Relaxed structures: Cu3Se2

Biaxial strain was applied to Cu3Se2 in the (001) plane. Positive strain is tensile. The atoms and the rest of the lattice relaxed, so that the only stress is the imposed one.

Cu3Se2 (P-421m), +0.75% biaxial strain in the (001) plane, relaxed in PBEsol (VASP):
{"group": "P-42_1m", "cell": {"a": 6.282, "c": 4.295}, "sites": [["Cu", "2a", 0, 0, 0], ["Cu", "4e", 0.1452, 0.6452, 0.7649], ["Se", "4e", 0.2308, 0.2692, 0.7307]]}

Cu3Se2 (P-421m), +1.5% biaxial strain in the (001) plane, relaxed in PBEsol (VASP):
{"group": "P-42_1m", "cell": {"a": 6.329, "c": 4.256}, "sites": [["Cu", "2a", 0, 0, 0], ["Cu", "4e", 0.1447, 0.6447, 0.7642], ["Se", "4e", 0.229, 0.271, 0.732]]}

Cu3Se2 (P-421m), +2.25% biaxial strain in the (001) plane, relaxed in PBEsol (VASP):
{"group": "P-42_1m", "cell": {"a": 6.376, "c": 4.217}, "sites": [["Cu", "2a", 0, 0, 0], ["Cu", "4e", 0.1442, 0.6442, 0.7629], ["Se", "4e", 0.2274, 0.2726, 0.7336]]}

Cu3Se2 (P-421m), +2.25% biaxial strain in the (001) plane, other dimensions held, relaxed in PBEsol (VASP):
{"group": "P-42_1m", "cell": {"a": 6.376, "c": 4.336}, "sites": [["Cu", "2a", 0, 0, 0], ["Cu", "4e", 0.1453, 0.6453, 0.7613], ["Se", "4e", 0.2288, 0.2712, 0.7355]]}
